Relaxed structures: CuAlO2

In CuAlO2, one O atom in 16 was replaced by P, S or Se. All runs used one cell of 32 atoms, in which the atoms and the lattice relaxed.

P substituting for O in CuAlO2 (P63/mmc), 1 in 16, spin-polarized, relaxed in r2SCAN (VASP):
{"group": "P3m1", "cell": {"a": 5.749, "c": 11.622}, "sites": [["Al", "1b", "1/3", "2/3", 0.4985], ["Al", "1b", "1/3", "2/3", 0.9982], ["Al", "3d", 0.3365, 0.1683, 0.5056], ["Al", "3d", 0.3452, 0.1726, 0.9868], ["Cu", "1a", 0, 0, 0.2876], ["Cu", "1c", "2/3", "1/3", 0.7447], ["Cu", "3d", 0.1708, 0.3415, 0.7475], ["Cu", "3d", 0.503, 0.006, 0.2468], ["O", "1a", 0, 0, 0.4391], ["O", "1c", "2/3", "1/3", 0.585], ["O", "1c", "2/3", "1/3", 0.9049], ["O", "3d", 0.1663, 0.3326, 0.9086], ["O", "3d", 0.1707, 0.3415, 0.5871], ["O", "3d", 0.5008, 0.0015, 0.4164], ["O", "3d", 0.5012, 0.0024, 0.0753], ["P", "1a", 0, 0, 0.1199]]}

P substituting for O in CuAlO2 (P63/mmc), 1 in 16, spin-polarized, relaxed in PBEsol (VASP):
{"group": "P3m1", "cell": {"a": 5.761, "c": 11.585}, "sites": [["Al", "1b", "1/3", "2/3", 0.4979], ["Al", "1b", "1/3", "2/3", 0.9991], ["Al", "3d", 0.3368, 0.1684, 0.5055], ["Al", "3d", 0.3448, 0.1724, 0.9867], ["Cu", "1a", 0, 0, 0.2879], ["Cu", "1c", "2/3", "1/3", 0.7447], ["Cu", "3d", 0.1713, 0.3427, 0.7475], ["Cu", "3d", 0.5033, 0.0065, 0.2467], ["O", "1a", 0, 0, 0.4393], ["O", "1c", "2/3", "1/3", 0.5854], ["O", "1c", "2/3", "1/3", 0.9044], ["O", "3d", 0.1668, 0.3335, 0.9081], ["O", "3d", 0.171, 0.3419, 0.5875], ["O", "3d", 0.5009, 0.0019, 0.4154], ["O", "3d", 0.5013, 0.0027, 0.0766], ["P", "1a", 0, 0, 0.1195]]}

S substituting for O in CuAlO2 (P63/mmc), 1 in 16, relaxed in r2SCAN (VASP):
{"group": "P3m1", "cell": {"a": 5.763, "c": 11.524}, "sites": [["Al", "1b", "1/3", "2/3", 0.4985], ["Al", "1b", "1/3", "2/3", 0.9993], ["Al", "3d", 0.3359, 0.168, 0.5043], ["Al", "3d", 0.3467, 0.1734, 0.99], ["Cu", "1a", 0, 0, 0.2817], ["Cu", "1c", "2/3", "1/3", 0.7451], ["Cu", "3d", 0.1697, 0.3395, 0.7483], ["Cu", "3d", 0.5028, 0.0056, 0.2471], ["O", "1a", 0, 0, 0.4348], ["O", "1c", "2/3", "1/3", 0.5842], ["O", "1c", "2/3", "1/3", 0.9065], ["O", "3d", 0.166, 0.3321, 0.9106], ["O", "3d", 0.17, 0.3401, 0.5864], ["O", "3d", 0.5006, 0.0011, 0.4155], ["O", "3d", 0.5016, 0.0031, 0.0773], ["S", "1a", 0, 0, 0.1113]]}

S substituting for O in CuAlO2 (P63/mmc), 1 in 16, relaxed in PBEsol (VASP):
{"group": "P3m1", "cell": {"a": 5.775, "c": 11.489}, "sites": [["Al", "1b", "1/3", "2/3", 0.498], ["Al", "1b", "1/3", "2/3", 0.9999], ["Al", "3d", 0.3361, 0.1681, 0.5043], ["Al", "3d", 0.3464, 0.1732, 0.9898], ["Cu", "1a", 0, 0, 0.2819], ["Cu", "1c", "2/3", "1/3", 0.7452], ["Cu", "3d", 0.1699, 0.3399, 0.7483], ["Cu", "3d", 0.503, 0.0059, 0.2471], ["O", "1a", 0, 0, 0.4349], ["O", "1c", "2/3", "1/3", 0.5847], ["O", "1c", "2/3", "1/3", 0.906], ["O", "3d", 0.1663, 0.3327, 0.9101], ["O", "3d", 0.1702, 0.3404, 0.5867], ["O", "3d", 0.5007, 0.0014, 0.4147], ["O", "3d", 0.5016, 0.0033, 0.0784], ["S", "1a", 0, 0, 0.1113]]}

Se substituting for O in CuAlO2 (P63/mmc), 1 in 16, relaxed in r2SCAN (VASP):
32
Lattice="5.7687 -0.0044 -0.004 -2.8882 4.9979 -0.0218 -0.0079 -0.0544 11.4818" pbc="T T T"
O 2.858 1.761 0.836
O -1.497 4.23 0.768
O 1.43 4.253 0.834
Se -0.031 1.82 1.738
Cu -1.144 3.612 2.749
Cu 2.883 1.685 2.804
Cu 1.437 4.183 2.811
Cu 0.694 0.53 3.373
O 2.838 1.654 4.741
O -1.485 4.174 4.736
O 1.392 4.162 4.747
O -0.05 1.645 4.889
Al 2.841 -0.004 5.729
Al 1.38 2.495 5.71
Al 4.283 2.483 5.703
Al 5.694 0.005 5.824
O 1.417 0.82 6.721
O 4.242 0.825 6.727
O 2.834 3.322 6.654
O -0.058 3.355 6.69
Cu 2.821 3.321 8.5
Cu 4.268 0.847 8.586
Cu 1.394 0.859 8.586
Cu -0.043 3.327 8.557
O -0.035 3.302 10.442
O 2.816 3.345 10.351
O 1.356 0.885 10.466
O 4.313 0.868 10.461
Al 4.214 2.555 11.304
Al 5.726 -0.041 11.358
Al 1.449 2.554 11.366
Al 2.837 0.02 11.457

Se substituting for O in CuAlO2 (P63/mmc), 1 in 16, relaxed in PBEsol (VASP):
32
Lattice="5.7819 -0.0075 -0.0016 -2.8974 5.0125 -0.029 -0.0033 -0.0687 11.4283" pbc="T T T"
O 2.86 1.769 0.848
O -1.505 4.25 0.778
O 1.43 4.272 0.843
Se -0.037 1.842 1.737
Cu -1.16 3.631 2.722
Cu 2.88 1.683 2.79
Cu 1.439 4.183 2.792
Cu 0.685 0.531 3.354
O 2.85 1.642 4.706
O -1.48 4.166 4.692
O 1.401 4.156 4.708
O -0.044 1.636 4.856
Al 2.853 -0.021 5.696
Al 1.389 2.485 5.679
Al 4.298 2.473 5.671
Al 5.714 -0.013 5.796
O 2.846 3.315 6.622
O 1.427 0.806 6.689
O 4.256 0.812 6.697
O -0.054 3.351 6.657
Cu 1.403 0.845 8.544
Cu 4.28 0.834 8.545
Cu -0.041 3.329 8.513
Cu 2.831 3.318 8.461
O 2.823 3.345 10.302
O 1.365 0.875 10.412
O 4.321 0.856 10.408
O -0.034 3.307 10.385
Al 5.741 -0.046 11.315
Al 4.228 2.549 11.254
Al 1.45 2.55 11.315
Al 2.846 0.01 11.409
